Relaxed structures: Hf2Ge

In Hf2Ge, one Ge atom in 8 was replaced by Mn, Pt or Au. All runs used one cell of 24 atoms, in which the atoms and the lattice relaxed.

Hf2Ge (I4/mcm), relaxed in PBEsol:
{"group": "I4/mcm", "cell": {"a": 6.554, "c": 5.247}, "sites": [["Ge", "4a", 0, 0, 0.25], ["Hf", "8h", 0.1552, 0.3448, 0.5]]}

Mn substituting for Ge in Hf2Ge (I4/mcm), 1 in 8, spin-polarized, relaxed in PBEsol:
{"group": "I422", "cell": {"a": 9.196, "c": 10.609}, "sites": [["Ge", "2b", 0, 0, 0.5], ["Ge", "4c", 0, 0.5, 0], ["Ge", "4d", 0, 0.5, 0.25], ["Ge", "4e", 0, 0, 0.2431], ["Hf", "16k", 0.0914, 0.246, 0.8765], ["Hf", "16k", 0.0929, 0.2485, 0.3759], ["Mn", "2a", 0, 0, 0]]}

Pt substituting for Ge in Hf2Ge (I4/mcm), 1 in 8, relaxed in PBEsol:
{"group": "I422", "cell": {"a": 9.258, "c": 10.578}, "sites": [["Ge", "2b", 0, 0, 0.5], ["Ge", "4c", 0, 0.5, 0], ["Ge", "4d", 0, 0.5, 0.25], ["Ge", "4e", 0, 0, 0.2465], ["Hf", "16k", 0.0935, 0.2486, 0.3752], ["Hf", "16k", 0.0947, 0.2504, 0.8738], ["Pt", "2a", 0, 0, 0]]}

Au substituting for Ge in Hf2Ge (I4/mcm), 1 in 8, relaxed in PBEsol:
{"group": "I422", "cell": {"a": 9.291, "c": 10.554}, "sites": [["Au", "2a", 0, 0, 0], ["Ge", "2b", 0, 0, 0.5], ["Ge", "4c", 0, 0.5, 0], ["Ge", "4d", 0, 0.5, 0.25], ["Ge", "4e", 0, 0, 0.2484], ["Hf", "16k", 0.0938, 0.2491, 0.375], ["Hf", "16k", 0.0962, 0.2522, 0.8728]]}
